Relaxed structures: SiSn

Biaxial strain was applied to SiSn in the (001) plane. Positive strain is tensile. Indices refer to the conventional cell of the ordered crystal (Cm). The atoms and the rest of the lattice relaxed, so that the only stress is the imposed one.

SiSn (Cm), relaxed in PBEsol (VASP):
{"group": "Cm", "cell": {"a": 13.995, "b": 4.215, "c": 7.359, "beta": 100.12}, "sites": [["Si", "2a", 0.133, 0, 0.3969], ["Si", "2a", 0.1895, 0.5, 0.5458], ["Si", "2a", 0.3603, 0.5, 0.6125], ["Si", "2a", 0.3809, 0, 0.1314], ["Sn", "2a", 0.126, 0.5, 0.8553], ["Sn", "2a", 0.1941, 0, 0.0848], ["Sn", "2a", 0.4227, 0, 0.8024], ["Sn", "2a", 0.4435, 0.5, 0.3209]]}

SiSn (Cm), -1% biaxial strain in the (001) plane, relaxed in PBEsol (VASP):
{"group": "Cm", "cell": {"a": 13.855, "b": 4.173, "c": 7.411, "beta": 99.72}, "sites": [["Si", "2a", 0.1331, 0, 0.3972], ["Si", "2a", 0.1892, 0.5, 0.5461], ["Si", "2a", 0.3607, 0.5, 0.612], ["Si", "2a", 0.3812, 0, 0.1302], ["Sn", "2a", 0.1264, 0.5, 0.8549], ["Sn", "2a", 0.1937, 0, 0.0861], ["Sn", "2a", 0.4224, 0, 0.8027], ["Sn", "2a", 0.4432, 0.5, 0.3207]]}

SiSn (Cm), +1% biaxial strain in the (001) plane, relaxed in PBEsol (VASP):
{"group": "Cm", "cell": {"a": 14.135, "b": 4.257, "c": 7.311, "beta": 100.55}, "sites": [["Si", "2a", 0.1329, 0, 0.3966], ["Si", "2a", 0.1898, 0.5, 0.5455], ["Si", "2a", 0.36, 0.5, 0.613], ["Si", "2a", 0.3805, 0, 0.1326], ["Sn", "2a", 0.1256, 0.5, 0.8555], ["Sn", "2a", 0.1945, 0, 0.0836], ["Sn", "2a", 0.4229, 0, 0.8021], ["Sn", "2a", 0.4438, 0.5, 0.3213]]}

SiSn (Cm), +2% biaxial strain in the (001) plane, relaxed in PBEsol (VASP):
{"group": "Cm", "cell": {"a": 14.275, "b": 4.299, "c": 7.262, "beta": 101.02}, "sites": [["Si", "2a", 0.1198, 0.5, 0.8662], ["Si", "2a", 0.1403, 0, 0.3866], ["Si", "2a", 0.31, 0, 0.4552], ["Si", "2a", 0.367, 0.5, 0.6033], ["Sn", "2a", 0.0559, 0, 0.6784], ["Sn", "2a", 0.0769, 0.5, 0.1983], ["Sn", "2a", 0.3052, 0.5, 0.9176], ["Sn", "2a", 0.3749, 0, 0.1446]]}

SiSn (Cm), +2% biaxial strain in the (001) plane, other dimensions held, relaxed in PBEsol (VASP):
{"group": "Cm", "cell": {"a": 14.275, "b": 4.299, "c": 7.363, "beta": 100.32}, "sites": [["Si", "2a", 0.1329, 0, 0.3963], ["Si", "2a", 0.19, 0.5, 0.5458], ["Si", "2a", 0.3599, 0.5, 0.6133], ["Si", "2a", 0.3803, 0, 0.1326], ["Sn", "2a", 0.1256, 0.5, 0.8561], ["Sn", "2a", 0.1946, 0, 0.0831], ["Sn", "2a", 0.4231, 0, 0.8019], ["Sn", "2a", 0.4436, 0.5, 0.3208]]}
